Crystal record: KAgZn3S4 (Cm)

This crystal was modelled from KLiZn3O4 (Cm) by replacing Li by Ag, then replacing O by S.

The geometry is from HSE06 (our DFT code, 420 eV cutoff) under symmetry constraints. Values from r2SCAN (our DFT code) and the machine-learned potential SevenNet-0 follow a separate relaxation.

Computing times, on virtual CPUs of a shared AMD EPYC server
Method | k-points | One run
HSE06 (our DFT code) | 5×5×5 | 95 s on 4 CPUs
r2SCAN (our DFT code) | 8×8×8 | 3 min on 2 CPUs
r2SCAN+rVV10 (our DFT code) | 8×8×8 | 79 s on 2 CPUs
MN12-SX (VASP) | 4×4×4 | not given
G0W0@PBE (VASP) | 3×3×3 | not given
SevenNet-0 | n/a | under 1 s on 1 CPU
One run is the wall time to compute the 9-atom cell from scratch, at fixed geometry with those k-points, plus any analysis of its bands, orbitals and charges, which differs between methods. Semilocal runs correct the energies, forces and stresses of HSE06 (our DFT code) for a coarse k-mesh, and a single run's time leaves them out.

The formation energy's elemental references include the S8 molecule. The HSE06 k-mesh is coarse, which can put its gap about 0.05 eV off.

The crystal is monoclinic (Cm). Its primitive cell in POSCAR format:
KAgZn3S4
1.0
0 0 -3.9021
-5.0067 4.8596 1.9511
5.0764 5.2123 1.9511
Ag S K Zn
1 4 1 3
Direct
0.1611 0.539 0.7833
0.2333 0.8474 0.6193
0.4198 0.6546 0.1849
0.5974 0.3237 0.8711
0.8003 0.2087 0.3919
0.9831 0.981 0.9852
0.3873 0.1987 0.5759
0.6418 0.8393 0.4443
0.8204 0.4638 0.177

Property | HSE06 | r2SCAN | SevenNet-0
Band gap (eV) | 2.21 | 1.62 | n/a
Formation energy (eV/atom) | −0.848 | −0.878 | −0.718
Volume per atom (Å³) | 22.01 | 21.56 | 22.34
Bulk modulus (GPa) | n/a | n/a | 39
Harmonic-mean electron mass (m_e) | n/a | 0.235 | n/a

SOGGA typically makes a semiconductor's gap 1.2 eV too narrow. SOGGA in the program VASP disagrees on the band gap, giving 1.01 eV. Local-orbital LDA in the program CP2K disagrees on the band gap, giving 1.05 eV.

At 0 K, HSE06 finds no imaginary vibration at the zone centre, though PBEsol in our DFT code finds a vibration that is very soft or unstable.